Relaxed structures: IrAg7

Biaxial strain was applied to IrAg7 in the (001) plane. Positive strain is tensile. The atoms and the rest of the lattice relaxed, so that the only stress is the imposed one.

IrAg7 (Fm-3m), relaxed in BEEF-vdW (VASP):
{"group": "Fm-3m", "cell": {"a": 8.295}, "sites": [["Ag", "4a", 0, 0, 0], ["Ag", "24d", 0, 0.25, 0.25], ["Ir", "4b", 0, 0, 0.5]]}

IrAg7 (Fm-3m), relaxed in r2SCAN+SOC (our DFT code):
{"group": "Fm-3m", "cell": {"a": 8.119}, "sites": [["Ag", "4a", 0, 0, 0], ["Ag", "24d", 0, 0.25, 0.25], ["Ir", "4b", 0, 0, 0.5]]}

IrAg7 (Fm-3m), relaxed in LDA (SIESTA):
{"group": "Fm-3m", "cell": {"a": 7.939}, "sites": [["Ag", "4a", 0, 0, 0], ["Ag", "24d", 0, 0.25, 0.25], ["Ir", "4b", 0, 0, 0.5]]}

IrAg7 (Fm-3m), -1.5% biaxial strain in the (001) plane, relaxed in r2SCAN (our DFT code):
{"group": "I4/mmm", "cell": {"a": 5.655, "c": 8.298}, "sites": [["Ag", "2a", 0, 0, 0], ["Ag", "4c", 0, 0.5, 0], ["Ag", "8f", 0.25, 0.25, 0.25], ["Ir", "2b", 0, 0, 0.5]]}

IrAg7 (Fm-3m), -1.5% biaxial strain in the (001) plane, relaxed in PBEsol (our DFT code):
{"group": "I4/mmm", "cell": {"a": 5.594, "c": 8.209}, "sites": [["Ag", "2a", 0, 0, 0], ["Ag", "4c", 0, 0.5, 0], ["Ag", "8f", 0.25, 0.25, 0.25], ["Ir", "2b", 0, 0, 0.5]]}

IrAg7 (Fm-3m), -1.5% biaxial strain in the (001) plane, relaxed in r2SCAN+SOC (our DFT code):
{"group": "I4/mmm", "cell": {"a": 5.655, "c": 8.297}, "sites": [["Ag", "2a", 0, 0, 0], ["Ag", "4c", 0, 0.5, 0], ["Ag", "8f", 0.25, 0.25, 0.25], ["Ir", "2b", 0, 0, 0.5]]}

IrAg7 (Fm-3m), -1.5% biaxial strain in the (001) plane, relaxed in HSE06 (our DFT code):
{"group": "I4/mmm", "cell": {"a": 5.685, "c": 8.342}, "sites": [["Ag", "2a", 0, 0, 0], ["Ag", "4c", 0, 0.5, 0], ["Ag", "8f", 0.25, 0.25, 0.25], ["Ir", "2b", 0, 0, 0.5]]}

IrAg7 (Fm-3m), +1.5% biaxial strain in the (001) plane, relaxed in r2SCAN (our DFT code):
{"group": "I4/mmm", "cell": {"a": 5.827, "c": 7.94}, "sites": [["Ag", "2a", 0, 0, 0], ["Ag", "4c", 0, 0.5, 0], ["Ag", "8f", 0.25, 0.25, 0.25], ["Ir", "2b", 0, 0, 0.5]]}

IrAg7 (Fm-3m), +1.5% biaxial strain in the (001) plane, relaxed in PBEsol (our DFT code):
{"group": "I4/mmm", "cell": {"a": 5.765, "c": 7.851}, "sites": [["Ag", "2a", 0, 0, 0], ["Ag", "4c", 0, 0.5, 0], ["Ag", "8f", 0.25, 0.25, 0.25], ["Ir", "2b", 0, 0, 0.5]]}

IrAg7 (Fm-3m), +1.5% biaxial strain in the (001) plane, relaxed in r2SCAN+SOC (our DFT code):
{"group": "I4/mmm", "cell": {"a": 5.827, "c": 7.938}, "sites": [["Ag", "2a", 0, 0, 0], ["Ag", "4c", 0, 0.5, 0], ["Ag", "8f", 0.25, 0.25, 0.25], ["Ir", "2b", 0, 0, 0.5]]}

IrAg7 (Fm-3m), +1.5% biaxial strain in the (001) plane, relaxed in HSE06 (our DFT code):
{"group": "I4/mmm", "cell": {"a": 5.858, "c": 7.983}, "sites": [["Ag", "2a", 0, 0, 0], ["Ag", "4c", 0, 0.5, 0], ["Ag", "8f", 0.25, 0.25, 0.25], ["Ir", "2b", 0, 0, 0.5]]}

IrAg7 (Fm-3m), +3% biaxial strain in the (001) plane, relaxed in r2SCAN (our DFT code):
{"group": "I4/mmm", "cell": {"a": 5.914, "c": 7.754}, "sites": [["Ag", "2a", 0, 0, 0], ["Ag", "4c", 0, 0.5, 0], ["Ag", "8f", 0.25, 0.25, 0.25], ["Ir", "2b", 0, 0, 0.5]]}

IrAg7 (Fm-3m), +3% biaxial strain in the (001) plane, relaxed in PBEsol (our DFT code):
{"group": "I4/mmm", "cell": {"a": 5.85, "c": 7.666}, "sites": [["Ag", "2a", 0, 0, 0], ["Ag", "4c", 0, 0.5, 0], ["Ag", "8f", 0.25, 0.25, 0.25], ["Ir", "2b", 0, 0, 0.5]]}

IrAg7 (Fm-3m), +3% biaxial strain in the (001) plane, relaxed in optB86b-vdW (VASP):
{"group": "I4/mmm", "cell": {"a": 5.901, "c": 7.737}, "sites": [["Ag", "2a", 0, 0, 0], ["Ag", "4c", 0, 0.5, 0], ["Ag", "8f", 0.25, 0.25, 0.25], ["Ir", "2b", 0, 0, 0.5]]}

IrAg7 (Fm-3m), +3% biaxial strain in the (001) plane, relaxed in BEEF-vdW (VASP):
{"group": "I4/mmm", "cell": {"a": 6.042, "c": 7.932}, "sites": [["Ag", "2a", 0, 0, 0], ["Ag", "4c", 0, 0.5, 0], ["Ag", "8f", 0.25, 0.25, 0.25], ["Ir", "2b", 0, 0, 0.5]]}

IrAg7 (Fm-3m), +3% biaxial strain in the (001) plane, relaxed in r2SCAN+SOC (our DFT code):
{"group": "I4/mmm", "cell": {"a": 5.913, "c": 7.752}, "sites": [["Ag", "2a", 0, 0, 0], ["Ag", "4c", 0, 0.5, 0], ["Ag", "8f", 0.25, 0.25, 0.25], ["Ir", "2b", 0, 0, 0.5]]}

IrAg7 (Fm-3m), +3% biaxial strain in the (001) plane, relaxed in HSE06 (our DFT code):
{"group": "I4/mmm", "cell": {"a": 5.945, "c": 7.789}, "sites": [["Ag", "2a", 0, 0, 0], ["Ag", "4c", 0, 0.5, 0], ["Ag", "8f", 0.25, 0.25, 0.25], ["Ir", "2b", 0, 0, 0.5]]}

IrAg7 (Fm-3m), +3% biaxial strain in the (001) plane, relaxed in LDA (SIESTA):
{"group": "I4/mmm", "cell": {"a": 5.782, "c": 7.55}, "sites": [["Ag", "2a", 0, 0, 0], ["Ag", "4c", 0, 0.5, 0], ["Ag", "8f", 0.25, 0.25, 0.25], ["Ir", "2b", 0, 0, 0.5]]}

IrAg7 (Fm-3m), +3% biaxial strain in the (001) plane, other dimensions held, relaxed in r2SCAN (our DFT code):
{"group": "I4/mmm", "cell": {"a": 5.914, "c": 8.12}, "sites": [["Ag", "2a", 0, 0, 0], ["Ag", "4c", 0, 0.5, 0], ["Ag", "8f", 0.25, 0.25, 0.25], ["Ir", "2b", 0, 0, 0.5]]}

IrAg7 (Fm-3m), +3% biaxial strain in the (001) plane, other dimensions held, relaxed in PBEsol (our DFT code):
{"group": "I4/mmm", "cell": {"a": 5.85, "c": 8.032}, "sites": [["Ag", "2a", 0, 0, 0], ["Ag", "4c", 0, 0.5, 0], ["Ag", "8f", 0.25, 0.25, 0.25], ["Ir", "2b", 0, 0, 0.5]]}

IrAg7 (Fm-3m), +3% biaxial strain in the (001) plane, other dimensions held, relaxed in r2SCAN+SOC (our DFT code):
{"group": "I4/mmm", "cell": {"a": 5.913, "c": 8.119}, "sites": [["Ag", "2a", 0, 0, 0], ["Ag", "4c", 0, 0.5, 0], ["Ag", "8f", 0.25, 0.25, 0.25], ["Ir", "2b", 0, 0, 0.5]]}

IrAg7 (Fm-3m), +3% biaxial strain in the (001) plane, other dimensions held, relaxed in HSE06 (our DFT code):
{"group": "I4/mmm", "cell": {"a": 5.945, "c": 8.163}, "sites": [["Ag", "2a", 0, 0, 0], ["Ag", "4c", 0, 0.5, 0], ["Ag", "8f", 0.25, 0.25, 0.25], ["Ir", "2b", 0, 0, 0.5]]}
